Relaxed structures: Co4PdNi3

One point defect at a time was put into Co4PdNi3: Ni-on-Co antisite (next to 9 Co and 3 Ni); Pd vacancy. The perfect cell has 32 atoms. Its lattice was held, and the atoms relaxed.

A neutral Ni-on-Co antisite (next to 9 Co and 3 Ni) in Co4PdNi3 (C2/m), 32-atom cell, spin-polarized, relaxed in r2SCAN:
32
Lattice="-0.3843 -5.0441 4.3567 0.3843 -5.0441 -4.3567 8.2073 1.261 -0.0247" pbc="T T T"
Co 4.421 -3.794 -3.288
Co 2.404 -5.048 -2.735
Pd 8.393 -5.045 -2.207
Pd 0.198 -3.782 -2.178
Co 6.177 -6.325 -1.662
Co 6.175 -3.764 -1.662
Co 6.174 -1.267 -1.665
Co 4.178 -7.561 -1.076
Ni 4.165 -5.044 -1.089
Co 4.177 -2.528 -1.073
Ni 2.128 -8.831 -0.509
Ni 2.118 -6.309 -0.506
Ni 2.12 -3.778 -0.503
Ni 2.125 -1.256 -0.517
Ni 8.206 -6.305 -0.028
Ni 8.205 -3.781 -0.029
Ni 0.003 -2.522 -0.003
Ni 0.003 -0.002 -0.001
Ni 6.09 -7.575 0.496
Ni 6.07 -5.044 0.467
Ni 6.087 -2.513 0.499
Ni 6.088 0 0.475
Co 4.033 -6.311 1.064
Co 4.032 -3.782 1.064
Co 4.034 -1.249 1.066
Co 2.037 -7.571 1.645
Co 2.044 -5.046 1.63
Co 2.032 -2.51 1.647
Pd 8.009 -5.044 2.145
Pd -0.183 -3.783 2.18
Co 5.789 -3.777 2.689
Co 3.786 -5.044 3.271

A neutral Ni-on-Co antisite (next to 9 Co and 3 Ni) in Co4PdNi3 (C2/m), 32-atom cell, spin-polarized, relaxed in PBEsol:
32
Lattice="-0.3691 -5.0146 4.3043 0.3691 -5.0146 -4.3043 8.1604 1.2537 0.0001" pbc="T T T"
Co 4.371 -3.762 -3.228
Co 2.373 -5.015 -2.703
Pd 8.343 -5.015 -2.153
Pd 8.343 -2.508 -2.151
Co 6.146 -6.276 -1.613
Co 6.146 -3.754 -1.614
Co 6.149 -1.255 -1.613
Co 4.165 -7.527 -1.075
Ni 4.156 -5.015 -1.07
Co 4.165 -2.501 -1.075
Ni 2.126 -8.775 -0.511
Ni 2.118 -6.272 -0.505
Ni 2.119 -3.757 -0.505
Ni 2.126 -1.253 -0.513
Ni 0.001 -7.522 0
Ni 0 -5.014 0
Ni 0.003 -2.508 0
Ni 0.006 -0.001 0.002
Ni 6.038 -7.523 0.508
Ni 6.032 -5.015 0.505
Ni 6.037 -2.508 0.51
Ni 6.038 0 0.504
Co 3.999 -6.277 1.087
Co 3.998 -3.753 1.087
Co 4.002 -1.252 1.076
Co 2.016 -7.523 1.614
Co 2.016 -5.016 1.607
Co 2.013 -2.503 1.615
Pd 7.974 -5.014 2.151
Pd -0.185 -3.76 2.154
Co 5.78 -3.76 2.689
Co 3.791 -5.015 3.223

A neutral Pd vacancy in Co4PdNi3 (C2/m), 32-atom cell, spin-polarized, relaxed in r2SCAN:
{"group": "P-1", "cell": {"a": 6.676, "b": 6.676, "c": 8.304, "alpha": 86.8, "beta": 80.0, "gamma": 81.86}, "sites": [["Co", "2i", 0.0647, 0.3096, 0.5006], ["Co", "2i", 0.0952, 0.7197, 0.7367], ["Co", "2i", 0.153, 0.5303, 0.2644], ["Co", "2i", 0.1876, 0.9392, 0.4969], ["Co", "2i", 0.314, 0.5627, 0.5027], ["Co", "2i", 0.3496, 0.9732, 0.7379], ["Co", "2i", 0.4079, 0.7848, 0.2619], ["Co", "2i", 0.4361, 0.1905, 0.4955], ["Ni", "2i", 0.0279, 0.9119, 0.2523], ["Ni", "2i", 0.1318, 0.1249, 0.9983], ["Ni", "2i", 0.2236, 0.3396, 0.7468], ["Ni", "2i", 0.2833, 0.1551, 0.2469], ["Ni", "2i", 0.3754, 0.3686, 0.9985], ["Ni", "2i", 0.4749, 0.5905, 0.7485], ["Pd", "1c", 0, 0.5, 0], ["Pd", "2i", 0.2626, 0.7626, 0.0002]]}

A neutral Pd vacancy in Co4PdNi3 (C2/m), 32-atom cell, spin-polarized, relaxed in PBEsol:
{"group": "P-1", "cell": {"a": 6.619, "b": 6.619, "c": 8.256, "alpha": 86.56, "beta": 80.2, "gamma": 81.49}, "sites": [["Co", "2i", 0.0628, 0.312, 0.4991], ["Co", "2i", 0.0943, 0.721, 0.7378], ["Co", "2i", 0.1544, 0.5292, 0.2629], ["Co", "2i", 0.1905, 0.9382, 0.4995], ["Co", "2i", 0.3127, 0.5655, 0.5003], ["Co", "2i", 0.3475, 0.9744, 0.7398], ["Co", "2i", 0.4091, 0.7828, 0.2609], ["Co", "2i", 0.438, 0.1872, 0.4961], ["Ni", "2i", 0.0296, 0.91, 0.2539], ["Ni", "2i", 0.1317, 0.1246, 0.998], ["Ni", "2i", 0.2226, 0.3412, 0.7448], ["Ni", "2i", 0.2831, 0.1545, 0.2482], ["Ni", "2i", 0.3757, 0.3684, 0.9981], ["Ni", "2i", 0.4735, 0.5923, 0.7472], ["Pd", "1c", 0, 0.5, 0], ["Pd", "2i", 0.2615, 0.7614, 0.0004]]}
